Relaxed structures: HfNbO4

A uniaxial stress strained HfNbO4 along [0001]. Positive strain is tensile. Indices refer to the conventional cell of the ordered crystal (R-3m). On the cubic axes of the simpler crystal in which Nb and Hf aren't told apart, [0001] is of the type <111>. The atoms and the rest of the lattice relaxed, so that the only stress is the imposed one.

HfNbO4 (R-3m), unstable to distortion according to a learned potential, relaxed in r2SCAN (VASP):
{"group": "R-3m", "cell": {"a": 3.527, "c": 17.485}, "sites": [["Hf", "3b", 0, 0, 0.5], ["Nb", "3a", 0, 0, 0], ["O", "6c", 0, 0, 0.1242], ["O", "6c", 0, 0, 0.3745]]}

HfNbO4 (R-3m), +1.2% uniaxial strain along [0001], relaxed in r2SCAN (VASP):
{"group": "R-3m", "cell": {"a": 3.51, "c": 17.693}, "sites": [["Hf", "3b", 0, 0, 0.5], ["Nb", "3a", 0, 0, 0], ["O", "6c", 0, 0, 0.1239], ["O", "6c", 0, 0, 0.375]]}

HfNbO4 (R-3m), +1.2% uniaxial strain along [0001], relaxed in PBE (VASP):
{"group": "R-3m", "cell": {"a": 3.535, "c": 17.781}, "sites": [["Hf", "3b", 0, 0, 0.5], ["Nb", "3a", 0, 0, 0], ["O", "6c", 0, 0, 0.1237], ["O", "6c", 0, 0, 0.3747]]}

HfNbO4 (R-3m), +2.4% uniaxial strain along [0001], relaxed in r2SCAN (VASP):
{"group": "R-3m", "cell": {"a": 3.495, "c": 17.903}, "sites": [["Hf", "3b", 0, 0, 0.5], ["Nb", "3a", 0, 0, 0], ["O", "6c", 0, 0, 0.1236], ["O", "6c", 0, 0, 0.3754]]}

HfNbO4 (R-3m), +2.4% uniaxial strain along [0001], relaxed in PBE (VASP):
{"group": "R-3m", "cell": {"a": 3.52, "c": 17.991}, "sites": [["Hf", "3b", 0, 0, 0.5], ["Nb", "3a", 0, 0, 0], ["O", "6c", 0, 0, 0.1234], ["O", "6c", 0, 0, 0.3751]]}

HfNbO4 (R-3m), +3.6% uniaxial strain along [0001], relaxed in r2SCAN (VASP):
{"group": "R-3m", "cell": {"a": 3.48, "c": 18.112}, "sites": [["Hf", "3b", 0, 0, 0.5], ["Nb", "3a", 0, 0, 0], ["O", "6c", 0, 0, 0.1233], ["O", "6c", 0, 0, 0.3757]]}

HfNbO4 (R-3m), +3.6% uniaxial strain along [0001], relaxed in PBE (VASP):
{"group": "R-3m", "cell": {"a": 3.505, "c": 18.202}, "sites": [["Hf", "3b", 0, 0, 0.5], ["Nb", "3a", 0, 0, 0], ["O", "6c", 0, 0, 0.1232], ["O", "6c", 0, 0, 0.3754]]}

HfNbO4 (R-3m), +3.6% uniaxial strain along [0001], other dimensions held, relaxed in r2SCAN (VASP):
{"group": "R-3m", "cell": {"a": 3.527, "c": 18.112}, "sites": [["Hf", "3b", 0, 0, 0.5], ["Nb", "3a", 0, 0, 0], ["O", "6c", 0, 0, 0.1237], ["O", "6c", 0, 0, 0.3752]]}

HfNbO4 (R-3m), +3.6% uniaxial strain along [0001], other dimensions held, relaxed in PBE (VASP):
{"group": "R-3m", "cell": {"a": 3.552, "c": 18.202}, "sites": [["Hf", "3b", 0, 0, 0.5], ["Nb", "3a", 0, 0, 0], ["O", "6c", 0, 0, 0.1236], ["O", "6c", 0, 0, 0.3749]]}
